Computed properties of LaYSi (I4/mmm)

The starting structure is that of LaScSi (I4/mmm), with Sc replaced by Y.

Method
VASP relaxed the cell in PBEsol, with PBE PAW potentials (Si, Y_sv, La), a 450 eV cutoff, Gaussian smearing of 0.1 eV. A copy was also relaxed with the machine-learned potential PET-MAD-S 1.6.

Computing times, on virtual CPUs of a shared server
Method | k-points | One run
PBEsol (VASP) | 8×8×8 | 4.3 min on 2 CPUs
PET-MAD-S 1.6 | n/a | under 1 s on 1 CPU
One run is the wall time to compute the 6-atom cell from scratch, at fixed geometry with those k-points, plus any analysis of its bands, orbitals and charges, which differs between methods.

The density of states is a broadened average over interpolated bands, and can be 20% or more from the value at the Fermi level itself.

Structure
The crystal is tetragonal (I4/mmm). Its primitive cell in fractional coordinates:
a, b, c = 4.445, 4.445, 8.715 Å; α, β, γ = 75.22°, 75.22°, 90°
Si 0.1265 0.1265 0.747
Si 0.8735 0.8735 0.253
Y 0.5 0 0
Y 0 0.5 0
La 0.3191 0.3191 0.3617
La 0.6809 0.6809 0.6383

Properties
Property | Method and value
Formation energy (eV/atom) | PBEsol gives −0.560, PET-MAD-S 1.6 gives −0.636
Volume per atom (Å³) | PBEsol gives 26.77, PET-MAD-S 1.6 gives 27.83
Bulk modulus (GPa) | PBEsol gives 59, PET-MAD-S 1.6 gives 69
Density of states at E_F (states/eV per atom) | PBEsol gives 1.29
Shear modulus (GPa) | PBEsol gives 21, PET-MAD-S 1.6 gives 28
Highest phonon at Γ (cm⁻¹) | PBEsol gives 257, PET-MAD-S 1.6 gives 249

It has no band gap in PBEsol, and the states at the Fermi level are mainly Y d and La d.

Stability
At 0 K, PBEsol finds no imaginary vibration at the zone centre, though PET-MAD-S 1.6 finds a vibration that is very soft or unstable.